Relaxed structures: BaAl4

The amount of K in BaAl4 was varied, by putting it in place of one Ba atom in cells of 45 and 25 atoms. In each cell the atoms and the lattice relaxed.

BaAl4 (I4/mmm), relaxed in r2SCAN (VASP):
{"group": "I4/mmm", "cell": {"a": 4.559, "c": 11.331}, "sites": [["Al", "4d", 0, 0.5, 0.25], ["Al", "4e", 0, 0, 0.3805], ["Ba", "2a", 0, 0, 0]]}

BaAl4 (I4/mmm), relaxed in PBEsol+D3(BJ) (GPAW):
{"group": "I4/mmm", "cell": {"a": 4.449, "c": 11.182}, "sites": [["Al", "4d", 0, 0.5, 0.25], ["Al", "4e", 0, 0, 0.3825], ["Ba", "2a", 0, 0, 0]]}

K substituting for Ba in BaAl4 (I4/mmm), 11.1% K, relaxed in r2SCAN (VASP):
{"group": "I4/mmm", "cell": {"a": 13.636, "c": 11.357}, "sites": [["Al", "4d", 0, 0.5, 0.25], ["Al", "4e", 0, 0, 0.3821], ["Al", "16k", 0.1672, 0.3328, 0.25], ["Al", "16m", 0.1656, 0.1656, 0.1186], ["Al", "16n", 0, 0.1657, 0.2502], ["Al", "16n", 0, 0.3331, 0.3811], ["Ba", "8h", 0.1671, 0.1671, 0.5], ["Ba", "8i", 0, 0.3328, 0], ["K", "2a", 0, 0, 0]]}

K substituting for Ba in BaAl4 (I4/mmm), 11.1% K, relaxed in PBEsol (VASP):
{"group": "I4/mmm", "cell": {"a": 13.501, "c": 11.292}, "sites": [["Al", "4d", 0, 0.5, 0.25], ["Al", "4e", 0, 0, 0.383], ["Al", "16k", 0.167, 0.333, 0.25], ["Al", "16m", 0.1658, 0.1658, 0.1176], ["Al", "16n", 0, 0.1663, 0.2506], ["Al", "16n", 0, 0.3333, 0.3824], ["Ba", "8h", 0.1671, 0.1671, 0.5], ["Ba", "8i", 0, 0.3328, 0], ["K", "2a", 0, 0, 0]]}

K substituting for Ba in BaAl4 (I4/mmm), 20% K, relaxed in r2SCAN (VASP):
{"group": "I4/m", "cell": {"a": 10.12, "c": 11.43}, "sites": [["Al", "4d", 0, 0.5, 0.25], ["Al", "4e", 0, 0, 0.3819], ["Al", "16i", 0.0995, 0.7016, 0.1184], ["Al", "16i", 0.0999, 0.1999, 0.2505], ["Ba", "8h", 0.1002, 0.6994, 0.5], ["K", "2a", 0, 0, 0]]}

K substituting for Ba in BaAl4 (I4/mmm), 20% K, relaxed in PBEsol (VASP):
{"group": "I4/m", "cell": {"a": 10.022, "c": 11.368}, "sites": [["Al", "4d", 0, 0.5, 0.25], ["Al", "4e", 0, 0, 0.383], ["Al", "16i", 0.0991, 0.7014, 0.1173], ["Al", "16i", 0.1004, 0.2004, 0.2509], ["Ba", "8h", 0.1001, 0.6995, 0.5], ["K", "2a", 0, 0, 0]]}

K substituting for Ba in BaAl4 (I4/mmm), 20% K, relaxed in PBEsol+D3(BJ) (GPAW):
{"group": "I4/m", "cell": {"a": 9.884, "c": 11.28}, "sites": [["Al", "4d", 0, 0.5, 0.25], ["Al", "4e", 0, 0, 0.3836], ["Al", "16i", 0.0991, 0.7019, 0.1167], ["Al", "16i", 0.1003, 0.2004, 0.2509], ["Ba", "8h", 0.1, 0.6994, 0.5], ["K", "2a", 0, 0, 0]]}
